MgScAu2 (P63/mmc)

The starting structure is a calculated one from the Open Quantum Materials Database.

Method
r2SCAN: meta-GGA DFT (our DFT code), gave the structure
PBEsol: plane-wave DFT (our DFT code), relaxed for itself

Computing times, on virtual CPUs of a shared AMD EPYC server
Method | k-points | One run
r2SCAN (our DFT code) | 9×9×4 | 48 s on 1 CPU
PBEsol (our DFT code) | 9×9×4 | 31 s on 1 CPU
v2-sregTM (VASP) | 9×9×4 | not given
r2SCAN+SOC (our DFT code) | 9×9×4 | 1.8 min on 8 CPUs
HSE06 (our DFT code) | 7×7×3 | 48 s on 4 CPUs
One run is the wall time to compute the 8-atom cell from scratch, at fixed geometry with those k-points, plus any analysis of its bands, orbitals and charges, which differs between methods.

The resistivity is only the part that phonons cause in a perfect, ordered crystal, by the Boltzmann equation with harmonic phonons and no thermal expansion. In tests, half of 74 compounds measured 1.1 to 2 times r2SCAN's value, or 1.2 to 2.1 times PBEsol's, in part from their defects. A quarter measured more, carbides often several times as much, and a few about a third less than was computed. Spin-orbit coupling is left out, and can matter with Au: in tests with Ta, W, Re, Ir and Pt, leaving it out put the resistivity 4 to 36% low. The mean over directions is the inverse of the mean conductivity, and is near a polycrystal's value.

Structure
The crystal is hexagonal (P63/mmc). Its primitive cell in POSCAR format:
MgScAu2
1.0
4.5463 0 0
-2.2732 3.9372 0
0 0 8.5924
Mg Sc Au
2 2 4
Direct
0 0 0
0 0 0.5
0.3333 0.6667 0.25
0.6667 0.3333 0.75
0.3333 0.6667 0.5865
0.6667 0.3333 0.4135
0.6667 0.3333 0.0865
0.3333 0.6667 0.9135

Properties
Method | Formation energy (eV/atom) | Volume per atom (Å³) | Resistivity from phonons at 300 K (mean over directions), in μΩ cm | Bulk modulus (GPa)
r2SCAN | −0.744 | 19.23 | 24.3 | n/a
PBEsol | −0.711 | 18.90 | 21.7 | 106

It has no band gap in r2SCAN, and the states at the Fermi level are mainly Sc d and Au p. It has none in HSE06 either.

Stability
At 0 K, r2SCAN finds no imaginary vibration in a supercell of 144 atoms.